Tetragonal HfTiIr4Zn2 from first principles

This crystal was built from HfTiIr4Zn2 (P4/mmm) by rearranging the Zn and Hf atoms into a pattern of space group I4mm.

How was it computed?
VASP relaxed the cell in r2SCAN, with PBE PAW potentials (Ti_sv, Zn, Hf_pv, Ir), a 450 eV cutoff, Gaussian smearing of 0.1 eV. A copy was also relaxed with PBEsol (GPAW) and the machine-learned potential PET-OMat-S.

Computing times, on virtual CPUs of a shared AMD EPYC server
Method | k-points | One run
r2SCAN (VASP) | 5×5×5 | not given
r2SCAN (GPAW) | 5×5×5 | 27 min on 8 CPUs
PBEsol (GPAW) | 5×5×5 | 3.3 min on 8 CPUs
PET-OMat-S | n/a | under 1 s on 1 CPU
One run is the wall time to compute the 16-atom cell from scratch, at fixed geometry with those k-points, plus any analysis of its bands, orbitals and charges, which differs between methods.

The density of states is a broadened average over interpolated bands, and can be 20% or more from the value at the Fermi level itself.

What does the calculation predict?
Property | r2SCAN | PBEsol | PET-OMat-S
Formation energy (eV/atom) | −0.759 | −0.621 | −0.667
Volume per atom (Å³) | 14.82 | 14.60 | 15.11
Bulk modulus (GPa) | n/a | n/a | 207
Density of states within 0.4 eV of E_F (states/eV per atom) | 0.31 | 0.35 | n/a

It has no band gap in r2SCAN, and the states at the Fermi level are mainly Ir d.

What is known of its stability?
At 0 K, PET-OMat-S finds no imaginary vibration in a supercell of 64 atoms. In r2SCAN another ordering, of space group P4/mmm, lies 61 meV/atom lower.

Where are the atoms?
The crystal is tetragonal (I4mm). Its primitive cell in POSCAR format:
HfTiIr4Zn2
1.0
-4.3953 4.3953 0
-4.3953 -4.3953 0
4.3953 0 6.1378
Ti Zn Hf Ir
2 4 2 8
Direct
0.2497 0.7497 0.4994
0.7497 0.2497 0.4994
0.2545 0.2545 0.509
0.0001 0.5001 0.0001
0.5001 0.0001 0.0001
0.9978 0.9978 0.9957
0.7502 0.7502 0.5004
0.498 0.498 0.9959
0.3702 0.8812 0.2514
0.8812 0.3702 0.2514
0.6268 0.1218 0.7486
0.1218 0.6268 0.7486
0.8812 0.8812 0.2514
0.3702 0.3702 0.2514
0.1218 0.1218 0.7486
0.6268 0.6268 0.7486